Relaxed structures: LaCuO3

In LaCuO3, one La atom in 8 was replaced by Ca or Ba. All runs used one cell of 40 atoms, in which the atoms and the lattice relaxed.

Ca substituting for La in LaCuO3 (R-3c), 1 in 8, relaxed in r2SCAN:
{"group": "R32", "cell": {"a": 10.923, "c": 13.152}, "sites": [["Ca", "3b", 0, 0, 0.5], ["Cu", "6c", 0, 0, 0.2509], ["Cu", "18f", 0.002, 0.5009, 0.2496], ["La", "3a", 0, 0, 0], ["La", "9d", 0, 0.4995, 0], ["La", "9e", 0, 0.5006, 0.5], ["O", "9d", 0, 0.2275, 0], ["O", "9d", 0, 0.7277, 0], ["O", "9e", 0, 0.2752, 0.5], ["O", "9e", 0, 0.7755, 0.5], ["O", "18f", 0.0615, 0.1687, 0.6689], ["O", "18f", 0.0616, 0.8947, 0.1663]]}

Ca substituting for La in LaCuO3 (R-3c), 1 in 8, relaxed in PBEsol:
{"group": "R32", "cell": {"a": 10.895, "c": 13.027}, "sites": [["Ca", "3b", 0, 0, 0.5], ["Cu", "6c", 0, 0, 0.2509], ["Cu", "18f", 0.002, 0.501, 0.2497], ["La", "3a", 0, 0, 0], ["La", "9d", 0, 0.4994, 0], ["La", "9e", 0, 0.5007, 0.5], ["O", "9d", 0, 0.2252, 0], ["O", "9d", 0, 0.7253, 0], ["O", "9e", 0, 0.2775, 0.5], ["O", "9e", 0, 0.7784, 0.5], ["O", "18f", 0.0594, 0.1693, 0.6695], ["O", "18f", 0.0595, 0.8926, 0.1662]]}

Ca substituting for La in LaCuO3 (R-3c), 1 in 8, relaxed in r2SCAN+SOC:
{"group": "R32", "cell": {"a": 10.921, "c": 13.153}, "sites": [["Ca", "3b", 0, 0, 0.5], ["Cu", "6c", 0, 0, 0.2509], ["Cu", "18f", 0.002, 0.5009, 0.2496], ["La", "3a", 0, 0, 0], ["La", "9d", 0, 0.4996, 0], ["La", "9e", 0, 0.5006, 0.5], ["O", "9d", 0, 0.2276, 0], ["O", "9d", 0, 0.7279, 0], ["O", "9e", 0, 0.275, 0.5], ["O", "9e", 0, 0.7752, 0.5], ["O", "18f", 0.0617, 0.1687, 0.6688], ["O", "18f", 0.0618, 0.8949, 0.1663]]}

Ba substituting for La in LaCuO3 (R-3c), 1 in 8, relaxed in r2SCAN:
{"group": "R32", "cell": {"a": 10.95, "c": 13.273}, "sites": [["Ba", "3b", 0, 0, 0.5], ["Cu", "6c", 0, 0, 0.2494], ["Cu", "18f", 0.0009, 0.5002, 0.7497], ["La", "3a", 0, 0, 0], ["La", "9d", 0, 0.4998, 0], ["La", "9e", 0, 0.5025, 0.5], ["O", "9d", 0, 0.2292, 0], ["O", "9d", 0, 0.7323, 0], ["O", "9e", 0, 0.271, 0.5], ["O", "9e", 0, 0.7541, 0.5], ["O", "18f", 0.065, 0.8996, 0.1655], ["O", "18f", 0.0663, 0.1726, 0.6726]]}

Ba substituting for La in LaCuO3 (R-3c), 1 in 8, relaxed in PBEsol:
{"group": "R32", "cell": {"a": 10.911, "c": 13.154}, "sites": [["Ba", "3b", 0, 0, 0.5], ["Cu", "6c", 0, 0, 0.2497], ["Cu", "18f", 0.0007, 0.5, 0.7497], ["La", "3a", 0, 0, 0], ["La", "9d", 0, 0.5, 0], ["La", "9e", 0, 0.5026, 0.5], ["O", "9d", 0, 0.2265, 0], ["O", "9d", 0, 0.7296, 0], ["O", "9e", 0, 0.273, 0.5], ["O", "9e", 0, 0.7556, 0.5], ["O", "18f", 0.0626, 0.8972, 0.1655], ["O", "18f", 0.0636, 0.1729, 0.6729]]}

Ba substituting for La in LaCuO3 (R-3c), 1 in 8, relaxed in r2SCAN+SOC:
{"group": "R32", "cell": {"a": 10.948, "c": 13.274}, "sites": [["Ba", "3b", 0, 0, 0.5], ["Cu", "6c", 0, 0, 0.2494], ["Cu", "18f", 0.0009, 0.5002, 0.7497], ["La", "3a", 0, 0, 0], ["La", "9d", 0, 0.4999, 0], ["La", "9e", 0, 0.5024, 0.5], ["O", "9d", 0, 0.2295, 0], ["O", "9d", 0, 0.7326, 0], ["O", "9e", 0, 0.2708, 0.5], ["O", "9e", 0, 0.7538, 0.5], ["O", "18f", 0.0653, 0.8999, 0.1655], ["O", "18f", 0.0666, 0.1726, 0.6725]]}
